Relaxed structures: InGa2AlAs4

In InGa2AlAs4, one In atom in 4 was replaced by Ti, Ge or Cd. All runs used one cell of 32 atoms, in which the atoms and the lattice relaxed.

Ti substituting for In in InGa2AlAs4 (P-4m2), 1 in 4, spin-polarized, relaxed in r2SCAN:
{"group": "I-4m2", "cell": {"a": 8.115, "c": 23.287}, "sites": [["Al", "2c", 0, 0.5, 0.25], ["Al", "2d", 0, 0.5, 0.75], ["Al", "4e", 0, 0, 0.2503], ["As", "8i", 0, 0.24, 0.069], ["As", "8i", 0, 0.2499, 0.8098], ["As", "8i", 0, 0.2503, 0.57], ["As", "8i", 0, 0.2504, 0.3101], ["Ga", "16j", 0.2494, 0.2499, 0.1295], ["In", "2b", 0, 0, 0.5], ["In", "4f", 0, 0.5, 0.0005], ["Ti", "2a", 0, 0, 0]]}

Ti substituting for In in InGa2AlAs4 (P-4m2), 1 in 4, spin-polarized, relaxed in PBEsol:
{"group": "I-4m2", "cell": {"a": 8.103, "c": 23.2}, "sites": [["Al", "2c", 0, 0.5, 0.25], ["Al", "2d", 0, 0.5, 0.75], ["Al", "4e", 0, 0, 0.2506], ["As", "8i", 0, 0.238, 0.0681], ["As", "8i", 0, 0.2495, 0.8099], ["As", "8i", 0, 0.2502, 0.5699], ["As", "8i", 0, 0.2509, 0.3106], ["Ga", "16j", 0.2491, 0.2496, 0.1292], ["In", "2b", 0, 0, 0.5], ["In", "4f", 0, 0.5, 0.0004], ["Ti", "2a", 0, 0, 0]]}

Ge substituting for In in InGa2AlAs4 (P-4m2), 1 in 4, relaxed in r2SCAN:
{"group": "I-4m2", "cell": {"a": 8.166, "c": 23.104}, "sites": [["Al", "2c", 0, 0.5, 0.25], ["Al", "2d", 0, 0.5, 0.75], ["Al", "4e", 0, 0, 0.2516], ["As", "8i", 0, 0.2427, 0.067], ["As", "8i", 0, 0.2486, 0.8094], ["As", "8i", 0, 0.2494, 0.5702], ["As", "8i", 0, 0.2526, 0.3112], ["Ga", "16j", 0.2476, 0.2491, 0.8709], ["Ge", "2a", 0, 0, 0], ["In", "2b", 0, 0, 0.5], ["In", "4f", 0, 0.5, 0.5012]]}

Ge substituting for In in InGa2AlAs4 (P-4m2), 1 in 4, relaxed in PBEsol:
{"group": "I-4m2", "cell": {"a": 8.161, "c": 23.011}, "sites": [["Al", "2c", 0, 0.5, 0.25], ["Al", "2d", 0, 0.5, 0.75], ["Al", "4e", 0, 0, 0.2525], ["As", "8i", 0, 0.2422, 0.0665], ["As", "8i", 0, 0.2479, 0.8092], ["As", "8i", 0, 0.2492, 0.5702], ["As", "8i", 0, 0.2536, 0.3118], ["Ga", "16j", 0.2467, 0.2488, 0.8711], ["Ge", "2a", 0, 0, 0], ["In", "2b", 0, 0, 0.5], ["In", "4f", 0, 0.5, 0.5015]]}

Cd substituting for In in InGa2AlAs4 (P-4m2), 1 in 4, spin-polarized, relaxed in r2SCAN:
{"group": "I-4m2", "cell": {"a": 8.113, "c": 23.428}, "sites": [["Al", "2c", 0, 0.5, 0.25], ["Al", "2d", 0, 0.5, 0.75], ["Al", "4e", 0, 0, 0.2489], ["As", "8i", 0, 0.2485, 0.3092], ["As", "8i", 0, 0.2486, 0.071], ["As", "8i", 0, 0.25, 0.57], ["As", "8i", 0, 0.251, 0.8104], ["Cd", "2a", 0, 0, 0], ["Ga", "16j", 0.2486, 0.2505, 0.3703], ["In", "2b", 0, 0, 0.5], ["In", "4f", 0, 0.5, 0.0002]]}

Cd substituting for In in InGa2AlAs4 (P-4m2), 1 in 4, spin-polarized, relaxed in PBEsol:
{"group": "I-4m2", "cell": {"a": 8.099, "c": 23.359}, "sites": [["Al", "2c", 0, 0.5, 0.25], ["Al", "2d", 0, 0.5, 0.75], ["Al", "4e", 0, 0, 0.2488], ["As", "8i", 0, 0.2475, 0.0705], ["As", "8i", 0, 0.2485, 0.3094], ["As", "8i", 0, 0.2502, 0.5697], ["As", "8i", 0, 0.2511, 0.8107], ["Cd", "2a", 0, 0, 0], ["Ga", "16j", 0.2485, 0.2507, 0.3706], ["In", "2b", 0, 0, 0.5], ["In", "4f", 0, 0.5, 0.0005]]}
